Relaxed structures: Bi3GaO6

Films of Bi3GaO6 with (001) faces were cut to different thicknesses. Each has the bulk's composition, and bare surfaces. Indices refer to the conventional cell of the ordered crystal (P21/c). The in-plane lattice was held at the bulk's, and all atoms relaxed.

Bi3GaO6 (P21/c), relaxed in r2SCAN:
{"group": "P2_1/c", "cell": {"a": 5.528, "b": 6.168, "c": 9.735, "beta": 123.3}, "sites": [["Bi", "2a", 0, 0, 0], ["Bi", "4e", 0.2239, 0.538, 0.2351], ["Ga", "2d", 0.5, 0, 0.5], ["O", "4e", 0.1436, 0.657, 0.9604], ["O", "4e", 0.2692, 0.2195, 0.9229], ["O", "4e", 0.4045, 0.561, 0.7732]]}

The (001) surface of Bi3GaO6 (P21/c), 4.1 Å film, relaxed in PBEsol:
10
Lattice="5.5122 0 0 0 6.1643 0 0 0 16.7565" pbc="T T F"
Bi 2.677 0.246 6.229
O 2.676 4.401 6.552
O 1.248 1.09 7.545
O 4.105 1.09 7.546
Ga 5.433 0 8.378
Bi 2.677 3.082 8.378
O 1.248 5.074 9.211
O 4.105 5.074 9.211
O 2.677 1.763 10.204
Bi 2.677 5.918 10.527

The (001) surface of Bi3GaO6 (P21/c), 4.1 Å film, relaxed in r2SCAN:
10
Lattice="5.5304 0 0 0 6.166 0 0 0 16.7565" pbc="T T F"
Bi 2.685 0.253 6.213
O 2.685 4.42 6.572
O 1.253 1.069 7.533
O 4.117 1.069 7.533
Ga 5.451 0 8.378
Bi 2.685 3.083 8.378
O 1.253 5.097 9.224
O 4.117 5.097 9.224
O 2.685 1.746 10.185
Bi 2.685 5.913 10.543

The (001) surface of Bi3GaO6 (P21/c), 8.1 Å film, relaxed in PBEsol:
20
Lattice="5.5122 0 0 0 6.1643 0 0 0 20.8169" pbc="T T F"
O 3.626 0.812 6.6
Bi 2.031 5.446 6.851
O 0.965 1.034 7.315
Bi 2.614 2.429 7.8
Ga 4.782 0.22 8.002
O 0.236 4.758 8.034
O 3.132 5.357 8.674
O 4.264 1.735 9.046
O 1.689 2.407 9.757
Bi 5.395 3.542 10.009
Bi 2.634 0.46 10.808
O 0.828 5.49 11.06
O 3.766 4.817 11.77
O 4.898 2.275 12.143
O 2.281 1.675 12.783
Ga 3.247 3.302 12.814
Bi 5.416 5.511 13.017
O 1.553 4.116 13.502
Bi 0.486 2.363 13.966
O 4.404 3.894 14.217

The (001) surface of Bi3GaO6 (P21/c), 8.1 Å film, relaxed in r2SCAN:
20
Lattice="5.5304 0 0 0 6.166 0 0 0 20.8169" pbc="T T F"
O 3.662 0.797 6.586
Bi 2.061 5.452 6.824
O 1.001 1.019 7.333
Bi 2.65 2.424 7.781
Ga 4.813 0.212 7.991
O 0.264 4.76 8.045
O 3.165 5.352 8.627
O 4.311 1.749 9.002
O 1.71 2.44 9.734
Bi 5.436 3.541 9.967
Bi 2.621 0.458 10.85
O 0.815 5.523 11.083
O 3.745 4.832 11.815
O 4.891 2.269 12.19
O 2.262 1.677 12.772
Ga 3.243 3.295 12.826
Bi 5.406 5.507 13.036
O 1.524 4.102 13.483
Bi 0.465 2.369 13.993
O 4.395 3.88 14.231

The (001) surface of Bi3GaO6 (P21/c), 12.2 Å film, relaxed in PBEsol:
30
Lattice="5.5122 0 0 0 6.1643 0 0 0 24.8774" pbc="T T F"
Bi 2.238 6.032 6.478
O 4.279 6.163 6.824
O 1.226 4.561 7.632
O 1.48 1.001 8.095
Bi 2.764 3.045 8.296
Ga 5.247 6.152 8.468
O 3.809 4.831 9.159
O 4.371 1.535 9.274
O 0.551 5.666 10.227
O 2.029 2.77 10.318
Bi 2.663 0.218 10.354
Bi 5.327 3.363 10.565
O 3.491 4.799 12.061
O 4.307 2.142 12.253
Bi 5.353 0 12.439
Ga 2.597 3.082 12.439
O 0.887 4.023 12.624
O 1.703 1.366 12.816
Bi 5.379 2.801 14.312
Bi 2.531 5.946 14.524
O 3.165 3.394 14.56
O 4.643 0.498 14.65
O 0.823 4.63 15.603
O 1.385 1.333 15.719
Ga 5.459 0.012 16.41
Bi 2.43 3.119 16.581
O 3.714 5.164 16.782
O 3.968 1.603 17.245
O 0.915 0.001 18.053
Bi 2.956 0.132 18.399

The (001) surface of Bi3GaO6 (P21/c), 12.2 Å film, relaxed in r2SCAN:
30
Lattice="5.5304 0 0 0 6.166 0 0 0 24.8774" pbc="T T F"
Bi 2.21 5.966 6.441
O 4.246 6.125 6.82
O 1.264 4.456 7.574
O 1.423 0.918 8.052
Bi 2.77 2.973 8.282
Ga 5.22 6.136 8.449
O 3.777 4.783 9.118
O 4.326 1.419 9.318
O 0.51 5.586 10.194
Bi 2.667 0.094 10.318
O 2.027 2.773 10.296
Bi 5.375 3.356 10.573
O 3.544 4.761 12.014
O 4.313 2.144 12.312
Bi 5.371 0 12.439
Ga 2.606 3.083 12.439
O 0.898 4.022 12.565
O 1.667 1.405 12.864
Bi 5.367 2.81 14.304
O 3.184 3.393 14.582
Bi 2.544 6.072 14.559
O 4.701 0.58 14.683
O 0.885 4.747 15.56
O 1.434 1.383 15.76
Ga 5.522 0.03 16.428
Bi 2.441 3.193 16.596
O 3.788 5.248 16.825
O 3.947 1.71 17.303
O 0.965 0.041 18.057
Bi 3.001 0.2 18.437

The (001) surface of Bi3GaO6 (P21/c), 16.2 Å film, relaxed in PBEsol:
40
Lattice="5.5122 0 0 0 6.1643 0 0 0 28.9379" pbc="T T F"
O 4.601 0.385 6.745
Bi 2.689 5.767 6.828
O 1.631 0.937 8.148
O 0.904 4.459 8.108
Bi 2.602 2.959 8.3
Ga 5.38 0.025 8.434
O 3.601 5.097 8.748
O 4.347 1.661 9.225
O 0.461 5.915 10.348
Bi 2.689 0.293 10.38
O 2.018 2.731 10.369
Bi 5.339 3.417 10.422
O 3.614 4.746 11.686
O 4.418 2.118 12.146
Ga 2.673 3.111 12.399
Bi 5.377 6.141 12.47
O 0.94 4.041 12.619
O 1.778 1.393 12.954
Bi 5.393 2.821 14.208
O 3.369 3.627 14.188
O 4.501 0.545 14.75
Bi 2.478 5.903 14.73
O 0.58 4.475 15.984
O 1.419 0.959 16.319
Ga 5.198 0.029 16.539
Bi 2.494 3.059 16.468
O 3.453 5.2 16.792
O 4.256 1.664 17.252
Bi 2.531 0.335 18.516
O 1.897 2.833 18.59
Bi 5.181 3.375 18.558
O 0.341 5.813 18.569
O 3.524 4.744 19.713
O 4.27 2.015 20.19
Ga 2.491 3.107 20.504
Bi 5.268 6.041 20.638
O 1.454 1.377 20.83
O 0.727 4.019 20.79
Bi 5.182 2.684 22.11
O 3.27 3.467 22.193
